Relaxed structures: Ga4In3P5As2

Biaxial strain was applied to Ga4In3P5As2 in the (0001) plane. Positive strain is tensile. Indices refer to the conventional cell of the ordered crystal (R3m). The atoms and the rest of the lattice relaxed, so that the only stress is the imposed one.

Ga4In3P5As2 (R3m), relaxed in r2SCAN (VASP):
{"group": "R3m", "cell": {"a": 4.031, "c": 69.489}, "sites": [["As", "3a", 0, 0, 0.0328], ["As", "3a", 0, 0, 0.7526], ["Ga", "3a", 0, 0, 0.431], ["Ga", "3a", 0, 0, 0.5699], ["Ga", "3a", 0, 0, 0.8588], ["Ga", "3a", 0, 0, 0.9977], ["In", "3a", 0, 0, 0.1449], ["In", "3a", 0, 0, 0.2839], ["In", "3a", 0, 0, 0.7147], ["P", "3a", 0, 0, 0.1817], ["P", "3a", 0, 0, 0.3207], ["P", "3a", 0, 0, 0.4648], ["P", "3a", 0, 0, 0.6038], ["P", "3a", 0, 0, 0.8928]]}

Ga4In3P5As2 (R3m), relaxed in PBEsol (VASP):
{"group": "R3m", "cell": {"a": 4.019, "c": 69.264}, "sites": [["As", "3a", 0, 0, 0.0328], ["As", "3a", 0, 0, 0.7526], ["Ga", "3a", 0, 0, 0.431], ["Ga", "3a", 0, 0, 0.5699], ["Ga", "3a", 0, 0, 0.8588], ["Ga", "3a", 0, 0, 0.9976], ["In", "3a", 0, 0, 0.145], ["In", "3a", 0, 0, 0.2839], ["In", "3a", 0, 0, 0.7147], ["P", "3a", 0, 0, 0.1817], ["P", "3a", 0, 0, 0.3206], ["P", "3a", 0, 0, 0.4648], ["P", "3a", 0, 0, 0.6038], ["P", "3a", 0, 0, 0.8928]]}

Ga4In3P5As2 (R3m), -3% biaxial strain in the (0001) plane, relaxed in r2SCAN (VASP):
{"group": "R3m", "cell": {"a": 3.911, "c": 70.525}, "sites": [["As", "3a", 0, 0, 0.0324], ["As", "3a", 0, 0, 0.7523], ["Ga", "3a", 0, 0, 0.4312], ["Ga", "3a", 0, 0, 0.57], ["Ga", "3a", 0, 0, 0.8591], ["Ga", "3a", 0, 0, 0.9979], ["In", "3a", 0, 0, 0.1454], ["In", "3a", 0, 0, 0.2843], ["In", "3a", 0, 0, 0.7152], ["P", "3a", 0, 0, 0.1815], ["P", "3a", 0, 0, 0.3204], ["P", "3a", 0, 0, 0.4644], ["P", "3a", 0, 0, 0.6033], ["P", "3a", 0, 0, 0.8925]]}

Ga4In3P5As2 (R3m), -3% biaxial strain in the (0001) plane, relaxed in PBEsol (VASP):
{"group": "R3m", "cell": {"a": 3.898, "c": 70.38}, "sites": [["As", "3a", 0, 0, 0.2477], ["As", "3a", 0, 0, 0.9677], ["Ga", "3a", 0, 0, 0.0022], ["Ga", "3a", 0, 0, 0.1409], ["Ga", "3a", 0, 0, 0.43], ["Ga", "3a", 0, 0, 0.5687], ["In", "3a", 0, 0, 0.2848], ["In", "3a", 0, 0, 0.7157], ["In", "3a", 0, 0, 0.8545], ["P", "3a", 0, 0, 0.1075], ["P", "3a", 0, 0, 0.3967], ["P", "3a", 0, 0, 0.5355], ["P", "3a", 0, 0, 0.6797], ["P", "3a", 0, 0, 0.8185]]}

Ga4In3P5As2 (R3m), -1.5% biaxial strain in the (0001) plane, relaxed in r2SCAN (VASP):
{"group": "R3m", "cell": {"a": 3.972, "c": 69.992}, "sites": [["As", "3a", 0, 0, 0.2475], ["As", "3a", 0, 0, 0.9674], ["Ga", "3a", 0, 0, 0.0022], ["Ga", "3a", 0, 0, 0.1411], ["Ga", "3a", 0, 0, 0.4301], ["Ga", "3a", 0, 0, 0.5689], ["In", "3a", 0, 0, 0.2851], ["In", "3a", 0, 0, 0.7159], ["In", "3a", 0, 0, 0.8548], ["P", "3a", 0, 0, 0.1073], ["P", "3a", 0, 0, 0.3965], ["P", "3a", 0, 0, 0.5354], ["P", "3a", 0, 0, 0.6795], ["P", "3a", 0, 0, 0.8184]]}

Ga4In3P5As2 (R3m), -1.5% biaxial strain in the (0001) plane, relaxed in PBEsol (VASP):
{"group": "R3m", "cell": {"a": 3.958, "c": 69.812}, "sites": [["As", "3a", 0, 0, 0.0326], ["As", "3a", 0, 0, 0.7524], ["Ga", "3a", 0, 0, 0.4311], ["Ga", "3a", 0, 0, 0.5699], ["Ga", "3a", 0, 0, 0.8589], ["Ga", "3a", 0, 0, 0.9977], ["In", "3a", 0, 0, 0.1452], ["In", "3a", 0, 0, 0.2841], ["In", "3a", 0, 0, 0.715], ["P", "3a", 0, 0, 0.1816], ["P", "3a", 0, 0, 0.3205], ["P", "3a", 0, 0, 0.4647], ["P", "3a", 0, 0, 0.6035], ["P", "3a", 0, 0, 0.8927]]}

Ga4In3P5As2 (R3m), +1.5% biaxial strain in the (0001) plane, relaxed in r2SCAN (VASP):
{"group": "R3m", "cell": {"a": 4.093, "c": 68.984}, "sites": [["As", "3a", 0, 0, 0.0331], ["As", "3a", 0, 0, 0.7527], ["Ga", "3a", 0, 0, 0.4308], ["Ga", "3a", 0, 0, 0.5699], ["Ga", "3a", 0, 0, 0.8587], ["Ga", "3a", 0, 0, 0.9977], ["In", "3a", 0, 0, 0.1446], ["In", "3a", 0, 0, 0.2837], ["In", "3a", 0, 0, 0.7145], ["P", "3a", 0, 0, 0.1817], ["P", "3a", 0, 0, 0.3208], ["P", "3a", 0, 0, 0.4649], ["P", "3a", 0, 0, 0.604], ["P", "3a", 0, 0, 0.893]]}

Ga4In3P5As2 (R3m), +1.5% biaxial strain in the (0001) plane, relaxed in PBEsol (VASP):
{"group": "R3m", "cell": {"a": 4.079, "c": 68.725}, "sites": [["As", "3a", 0, 0, 0.033], ["As", "3a", 0, 0, 0.7527], ["Ga", "3a", 0, 0, 0.4308], ["Ga", "3a", 0, 0, 0.5698], ["Ga", "3a", 0, 0, 0.8586], ["Ga", "3a", 0, 0, 0.9975], ["In", "3a", 0, 0, 0.1447], ["In", "3a", 0, 0, 0.2837], ["In", "3a", 0, 0, 0.7145], ["P", "3a", 0, 0, 0.1818], ["P", "3a", 0, 0, 0.3208], ["P", "3a", 0, 0, 0.465], ["P", "3a", 0, 0, 0.604], ["P", "3a", 0, 0, 0.893]]}

Ga4In3P5As2 (R3m), +3% biaxial strain in the (0001) plane, relaxed in r2SCAN (VASP):
{"group": "R3m", "cell": {"a": 4.153, "c": 68.505}, "sites": [["As", "3a", 0, 0, 0.0333], ["As", "3a", 0, 0, 0.7527], ["Ga", "3a", 0, 0, 0.4307], ["Ga", "3a", 0, 0, 0.5698], ["Ga", "3a", 0, 0, 0.8586], ["Ga", "3a", 0, 0, 0.9976], ["In", "3a", 0, 0, 0.1444], ["In", "3a", 0, 0, 0.2835], ["In", "3a", 0, 0, 0.7142], ["P", "3a", 0, 0, 0.1818], ["P", "3a", 0, 0, 0.3209], ["P", "3a", 0, 0, 0.4651], ["P", "3a", 0, 0, 0.6042], ["P", "3a", 0, 0, 0.8931]]}

Ga4In3P5As2 (R3m), +3% biaxial strain in the (0001) plane, relaxed in PBEsol (VASP):
{"group": "R3m", "cell": {"a": 4.139, "c": 68.226}, "sites": [["As", "3a", 0, 0, 0.0333], ["As", "3a", 0, 0, 0.7528], ["Ga", "3a", 0, 0, 0.4307], ["Ga", "3a", 0, 0, 0.5698], ["Ga", "3a", 0, 0, 0.8585], ["Ga", "3a", 0, 0, 0.9975], ["In", "3a", 0, 0, 0.1445], ["In", "3a", 0, 0, 0.2835], ["In", "3a", 0, 0, 0.7143], ["P", "3a", 0, 0, 0.1818], ["P", "3a", 0, 0, 0.3209], ["P", "3a", 0, 0, 0.4652], ["P", "3a", 0, 0, 0.6042], ["P", "3a", 0, 0, 0.8931]]}

Ga4In3P5As2 (R3m), +3% biaxial strain in the (0001) plane, other dimensions held, relaxed in r2SCAN (VASP):
{"group": "R3m", "cell": {"a": 4.153, "c": 69.511}, "sites": [["As", "3a", 0, 0, 0.0332], ["As", "3a", 0, 0, 0.7527], ["Ga", "3a", 0, 0, 0.4308], ["Ga", "3a", 0, 0, 0.5699], ["Ga", "3a", 0, 0, 0.8587], ["Ga", "3a", 0, 0, 0.9977], ["In", "3a", 0, 0, 0.1445], ["In", "3a", 0, 0, 0.2836], ["In", "3a", 0, 0, 0.7143], ["P", "3a", 0, 0, 0.1817], ["P", "3a", 0, 0, 0.3208], ["P", "3a", 0, 0, 0.465], ["P", "3a", 0, 0, 0.6041], ["P", "3a", 0, 0, 0.893]]}

Ga4In3P5As2 (R3m), +3% biaxial strain in the (0001) plane, other dimensions held, relaxed in PBEsol (VASP):
{"group": "R3m", "cell": {"a": 4.139, "c": 69.264}, "sites": [["As", "3a", 0, 0, 0.0332], ["As", "3a", 0, 0, 0.7527], ["Ga", "3a", 0, 0, 0.4308], ["Ga", "3a", 0, 0, 0.5699], ["Ga", "3a", 0, 0, 0.8586], ["Ga", "3a", 0, 0, 0.9976], ["In", "3a", 0, 0, 0.1446], ["In", "3a", 0, 0, 0.2836], ["In", "3a", 0, 0, 0.7144], ["P", "3a", 0, 0, 0.1817], ["P", "3a", 0, 0, 0.3208], ["P", "3a", 0, 0, 0.4651], ["P", "3a", 0, 0, 0.6041], ["P", "3a", 0, 0, 0.893]]}
